Relaxed structures: V4CrMn

Films of V4CrMn with (110) faces were cut to different thicknesses. Each has the bulk's composition, and bare surfaces. The in-plane lattice was held at the bulk's, and all atoms relaxed.

The (110) surface of V4CrMn (P4/mmm), 4.1 Å film, relaxed in r2SCAN:
12
Lattice="8.8451 0 0 0 4.0881 0 0 0 15.0327" pbc="T T F"
V 1.425 0 6.581
V 7.42 0 6.581
Cr 0 2.044 6.64
V 3.038 2.044 6.566
V 5.807 2.044 6.566
Mn 4.423 0 6.692
Mn 4.423 2.044 8.341
Cr 0 0 8.393
V 3.038 0 8.466
V 5.807 0 8.466
V 1.425 2.044 8.452
V 7.42 2.044 8.452

The (110) surface of V4CrMn (P4/mmm), 4.1 Å film, relaxed in PBEsol:
12
Lattice="8.7574 0 0 0 4.0654 0 0 0 15.0327" pbc="T T F"
V 1.423 0 6.575
V 7.335 0 6.575
Cr 0 2.033 6.648
V 2.991 2.033 6.568
V 5.767 2.033 6.568
Mn 4.379 0 6.693
Mn 4.379 2.033 8.34
Cr 0 0 8.385
V 2.991 0 8.465
V 5.767 0 8.465
V 1.423 2.033 8.457
V 7.335 2.033 8.457

The (110) surface of V4CrMn (P4/mmm), 4.1 Å film, relaxed in r2SCAN+rVV10:
12
Lattice="8.8224 0 0 0 4.0786 0 0 0 15.0327" pbc="T T F"
V 1.424 0 6.573
V 7.398 0 6.573
Cr 0 2.039 6.639
V 3.027 2.039 6.562
V 5.796 2.039 6.562
Mn 4.411 0 6.69
Mn 4.411 2.039 8.342
Cr 0 0 8.394
V 3.027 0 8.471
V 5.796 0 8.471
V 1.424 2.039 8.46
V 7.398 2.039 8.46

The (110) surface of V4CrMn (P4/mmm), 6.1 Å film, relaxed in r2SCAN:
18
Lattice="8.8451 0 0 0 4.0881 0 0 0 17.0654" pbc="T T F"
V 1.401 0 6.515
V 7.444 0 6.515
V 3.06 2.044 6.503
V 5.786 2.044 6.503
Cr 0 2.044 6.553
Mn 4.423 0 6.655
Cr 0 0 8.533
V 3 0 8.533
V 5.845 0 8.533
V 1.446 2.044 8.533
Mn 4.423 2.044 8.533
V 7.399 2.044 8.533
Mn 4.423 0 10.41
Cr 0 2.044 10.512
V 1.401 0 10.55
V 7.444 0 10.55
V 3.06 2.044 10.562
V 5.786 2.044 10.562

The (110) surface of V4CrMn (P4/mmm), 6.1 Å film, relaxed in PBEsol:
18
Lattice="8.7574 0 0 0 4.0654 0 0 0 17.0654" pbc="T T F"
V 1.402 0 6.521
V 7.356 0 6.521
V 3.015 2.033 6.513
V 5.742 2.033 6.513
Cr 0 2.033 6.573
Mn 4.379 0 6.665
Cr 0 0 8.533
V 2.961 0 8.533
V 5.797 0 8.533
V 1.439 2.033 8.533
Mn 4.379 2.033 8.533
V 7.319 2.033 8.533
Mn 4.379 0 10.4
V 1.402 0 10.544
V 7.356 0 10.544
Cr 0 2.033 10.492
V 3.015 2.033 10.552
V 5.742 2.033 10.552

The (110) surface of V4CrMn (P4/mmm), 6.1 Å film, relaxed in r2SCAN+rVV10:
18
Lattice="8.8224 0 0 0 4.0786 0 0 0 17.0654" pbc="T T F"
V 1.4 0 6.514
V 7.422 0 6.514
V 3.049 2.039 6.503
V 5.773 2.039 6.503
Cr 0 2.039 6.553
Mn 4.411 0 6.655
Cr 0 0 8.533
V 2.991 0 8.533
V 5.831 0 8.533
V 1.442 2.039 8.533
Mn 4.411 2.039 8.533
V 7.38 2.039 8.533
Mn 4.411 0 10.41
Cr 0 2.039 10.512
V 1.4 0 10.551
V 7.422 0 10.551
V 3.049 2.039 10.562
V 5.773 2.039 10.562

The (110) surface of V4CrMn (P4/mmm), 8.1 Å film, relaxed in r2SCAN:
24
Lattice="8.8451 0 0 0 4.0881 0 0 0 19.098" pbc="T T F"
V 1.403 0 6.541
V 7.442 0 6.541
V 3.057 2.044 6.536
V 5.788 2.044 6.536
Cr 0 2.044 6.557
Mn 4.423 0 6.664
Cr 0 0 8.507
V 3.003 0 8.522
V 5.842 0 8.522
V 1.438 2.044 8.508
Mn 4.423 2.044 8.52
V 7.407 2.044 8.508
V 1.438 0 10.59
Mn 4.423 0 10.578
V 7.407 0 10.59
Cr 0 2.044 10.591
V 3.003 2.044 10.576
V 5.842 2.044 10.576
Mn 4.423 2.044 12.434
Cr 0 0 12.541
V 3.057 0 12.562
V 5.788 0 12.562
V 1.403 2.044 12.557
V 7.442 2.044 12.557

The (110) surface of V4CrMn (P4/mmm), 8.1 Å film, relaxed in PBEsol:
24
Lattice="8.7574 0 0 0 4.0654 0 0 0 19.098" pbc="T T F"
V 1.402 0 6.546
V 7.356 0 6.546
V 3.013 2.033 6.546
V 5.745 2.033 6.546
Cr 0 2.033 6.582
Mn 4.379 0 6.681
Cr 0 0 8.514
V 2.964 0 8.528
V 5.793 0 8.528
V 1.432 2.033 8.516
Mn 4.379 2.033 8.525
V 7.326 2.033 8.516
V 1.432 0 10.582
Mn 4.379 0 10.573
V 7.326 0 10.582
Cr 0 2.033 10.584
V 2.964 2.033 10.57
V 5.793 2.033 10.57
Mn 4.379 2.033 12.417
Cr 0 0 12.516
V 3.013 0 12.552
V 5.745 0 12.552
V 1.402 2.033 12.552
V 7.356 2.033 12.552

The (110) surface of V4CrMn (P4/mmm), 8.1 Å film, relaxed in r2SCAN+rVV10:
24
Lattice="8.8224 0 0 0 4.0786 0 0 0 19.098" pbc="T T F"
V 1.401 0 6.54
V 7.421 0 6.54
V 3.047 2.039 6.535
V 5.775 2.039 6.535
Cr 0 2.039 6.557
Mn 4.411 0 6.665
Cr 0 0 8.51
V 2.994 0 8.525
V 5.828 0 8.525
V 1.435 2.039 8.511
Mn 4.411 2.039 8.523
V 7.387 2.039 8.511
V 1.435 0 10.587
Mn 4.411 0 10.576
V 7.387 0 10.587
Cr 0 2.039 10.588
V 2.994 2.039 10.573
V 5.828 2.039 10.573
Mn 4.411 2.039 12.433
Cr 0 0 12.541
V 3.047 0 12.563
V 5.775 0 12.563
V 1.401 2.039 12.558
V 7.421 2.039 12.558
